Relaxed structures: HfSe

In HfSe, one Hf atom in 18 was replaced by Ti, Pb or Bi. All runs used one cell of 36 atoms, in which the atoms and the lattice relaxed.

Ti substituting for Hf in HfSe (I41md), 1 in 18, relaxed in r2SCAN:
{"group": "Imm2", "cell": {"a": 10.622, "b": 10.64, "c": 12.263}, "sites": [["Hf", "2a", 0, 0, 0.917], ["Hf", "4c", 0.1669, 0.5, 0.4172], ["Hf", "4c", 0.1675, 0, 0.1665], ["Hf", "4d", 0, 0.1661, 0.6663], ["Hf", "4d", 0, 0.3337, 0.9171], ["Hf", "8e", 0.1674, 0.3324, 0.1665], ["Hf", "8e", 0.1675, 0.1667, 0.4168], ["Se", "2a", 0, 0, 0.3333], ["Se", "2b", 0, 0.5, 0.0843], ["Se", "4c", 0.1643, 0.5, 0.8317], ["Se", "4c", 0.1667, 0, 0.5834], ["Se", "4d", 0, 0.1663, 0.0838], ["Se", "4d", 0, 0.3333, 0.3337], ["Se", "8e", 0.1637, 0.3349, 0.5844], ["Se", "8e", 0.1663, 0.1668, 0.8337], ["Ti", "2b", 0, 0.5, 0.6664]]}

Ti substituting for Hf in HfSe (I41md), 1 in 18, relaxed in PBEsol:
{"group": "Imm2", "cell": {"a": 10.537, "b": 10.554, "c": 12.114}, "sites": [["Hf", "2a", 0, 0, 0.9168], ["Hf", "4c", 0.1665, 0.5, 0.417], ["Hf", "4c", 0.1673, 0, 0.1664], ["Hf", "4d", 0, 0.166, 0.6665], ["Hf", "4d", 0, 0.3335, 0.9168], ["Hf", "8e", 0.1675, 0.3323, 0.1664], ["Hf", "8e", 0.1675, 0.1667, 0.4167], ["Se", "2a", 0, 0, 0.3336], ["Se", "2b", 0, 0.5, 0.0843], ["Se", "4c", 0.1641, 0.5, 0.8314], ["Se", "4c", 0.1668, 0, 0.5836], ["Se", "4d", 0, 0.1663, 0.0838], ["Se", "4d", 0, 0.3331, 0.3336], ["Se", "8e", 0.1633, 0.3352, 0.5848], ["Se", "8e", 0.1665, 0.1666, 0.8339], ["Ti", "2b", 0, 0.5, 0.6664]]}

Pb substituting for Hf in HfSe (I41md), 1 in 18, relaxed in r2SCAN:
{"group": "Imm2", "cell": {"a": 10.712, "b": 10.834, "c": 12.299}, "sites": [["Hf", "2a", 0, 0, 0.7499], ["Hf", "4c", 0.1661, 0.5, 0.2489], ["Hf", "4c", 0.1663, 0, 0.4983], ["Hf", "4d", 0, 0.1622, 0.9989], ["Hf", "4d", 0, 0.3272, 0.7523], ["Hf", "8e", 0.1626, 0.3371, 0.5014], ["Hf", "8e", 0.1659, 0.166, 0.2501], ["Pb", "2b", 0, 0.5, 0.9915], ["Se", "2a", 0, 0, 0.1675], ["Se", "2b", 0, 0.5, 0.4152], ["Se", "4c", 0.1637, 0.5, 0.6707], ["Se", "4c", 0.1695, 0, 0.9172], ["Se", "4d", 0, 0.1669, 0.4181], ["Se", "4d", 0, 0.323, 0.1706], ["Se", "8e", 0.1676, 0.1652, 0.6662], ["Se", "8e", 0.1778, 0.3197, 0.9152]]}

Pb substituting for Hf in HfSe (I41md), 1 in 18, relaxed in PBEsol:
{"group": "Imm2", "cell": {"a": 10.619, "b": 10.741, "c": 12.163}, "sites": [["Hf", "2a", 0, 0, 0.7499], ["Hf", "4c", 0.1662, 0.5, 0.2482], ["Hf", "4c", 0.1669, 0, 0.4984], ["Hf", "4d", 0, 0.1623, 0.9989], ["Hf", "4d", 0, 0.328, 0.7525], ["Hf", "8e", 0.1621, 0.3371, 0.5014], ["Hf", "8e", 0.166, 0.1661, 0.2501], ["Pb", "2b", 0, 0.5, 0.9909], ["Se", "2a", 0, 0, 0.1678], ["Se", "2b", 0, 0.5, 0.4146], ["Se", "4c", 0.1636, 0.5, 0.6706], ["Se", "4c", 0.1697, 0, 0.9171], ["Se", "4d", 0, 0.1667, 0.4183], ["Se", "4d", 0, 0.3236, 0.1704], ["Se", "8e", 0.1673, 0.1655, 0.6663], ["Se", "8e", 0.1774, 0.3192, 0.9157]]}

Bi substituting for Hf in HfSe (I41md), 1 in 18, spin-polarized, relaxed in r2SCAN:
{"group": "Imm2", "cell": {"a": 10.726, "b": 10.78, "c": 12.341}, "sites": [["Bi", "2b", 0, 0.5, 0.98], ["Hf", "2a", 0, 0, 0.7508], ["Hf", "4c", 0.1658, 0, 0.4991], ["Hf", "4c", 0.1669, 0.5, 0.2515], ["Hf", "4d", 0, 0.1637, 0.9999], ["Hf", "4d", 0, 0.3299, 0.7521], ["Hf", "8e", 0.1629, 0.3367, 0.502], ["Hf", "8e", 0.1647, 0.1667, 0.2498], ["Se", "2a", 0, 0, 0.1676], ["Se", "2b", 0, 0.5, 0.4161], ["Se", "4c", 0.1654, 0.5, 0.6704], ["Se", "4c", 0.1686, 0, 0.9184], ["Se", "4d", 0, 0.1666, 0.4183], ["Se", "4d", 0, 0.3269, 0.1707], ["Se", "8e", 0.1676, 0.165, 0.667], ["Se", "8e", 0.1785, 0.3193, 0.914]]}

Bi substituting for Hf in HfSe (I41md), 1 in 18, spin-polarized, relaxed in PBEsol:
{"group": "Imm2", "cell": {"a": 10.635, "b": 10.685, "c": 12.207}, "sites": [["Bi", "2b", 0, 0.5, 0.982], ["Hf", "2a", 0, 0, 0.7508], ["Hf", "4c", 0.1662, 0, 0.4989], ["Hf", "4c", 0.1668, 0.5, 0.2512], ["Hf", "4d", 0, 0.1641, 0.9997], ["Hf", "4d", 0, 0.3303, 0.7523], ["Hf", "8e", 0.1626, 0.3368, 0.5019], ["Hf", "8e", 0.1648, 0.1667, 0.2496], ["Se", "2a", 0, 0, 0.1674], ["Se", "2b", 0, 0.5, 0.4156], ["Se", "4c", 0.1653, 0.5, 0.6705], ["Se", "4c", 0.1686, 0, 0.9184], ["Se", "4d", 0, 0.1665, 0.4183], ["Se", "4d", 0, 0.3275, 0.1707], ["Se", "8e", 0.1675, 0.1652, 0.6669], ["Se", "8e", 0.1782, 0.3191, 0.9142]]}
